Monoclinic HfZrNiP from first principles

The starting structure is that of Zr2CoP (P2_1/m), with Co replaced by Ni and half of the Zr replaced by Hf in one ordered arrangement.

Method
GPAW relaxed the cell in PBE, with GPAW's PBE PAW data sets, plane waves to 600 eV, Gaussian smearing of 0.1 eV. A copy was also relaxed with the machine-learned potential PET-OMat-S.

Computing times, on virtual CPUs of a shared server
Method | k-points | One run
PBE (GPAW) | 8×11×6 | 3.4 min on 8 CPUs
PET-OMat-S | n/a | under 1 s on 1 CPU
One run is the wall time to compute the 8-atom cell from scratch, at fixed geometry with those k-points, plus any analysis of its bands, orbitals and charges, which differs between methods.

The density of states is a broadened average over interpolated bands, and can be 20% or more from the value at the Fermi level itself. The properties listed below are for a state with no moment on Ni. The formation energy's elemental references include orthorhombic P.

Structure
The crystal is monoclinic (P21/m). Its primitive cell in POSCAR format:
HfZrNiP
1.0
5.2371 0 -0.0057
0 3.6194 0
-2.5559 0 6.9888
P Ni Zr Hf
2 2 2 2
Direct
0.8603 0.25 0.2095
0.1397 0.75 0.7905
0.3548 0.25 0.7136
0.6452 0.75 0.2864
0.7794 0.25 0.5698
0.2206 0.75 0.4302
0.2845 0.25 0.077
0.7155 0.75 0.923

Stability
At 0 K, PET-OMat-S finds no imaginary vibration in a supercell of 32 atoms.

Properties
Method | Formation energy (eV/atom) | Volume per atom (Å³) | Bulk modulus (GPa) | Density of states at E_F (states/eV per atom)
PBE | −0.996 | 16.55 | n/a | 0.72
PET-OMat-S | −0.990 | 16.46 | 156 | n/a

It has no band gap in PBE, and the states at the Fermi level are mainly Ni d, Zr d and Hf d.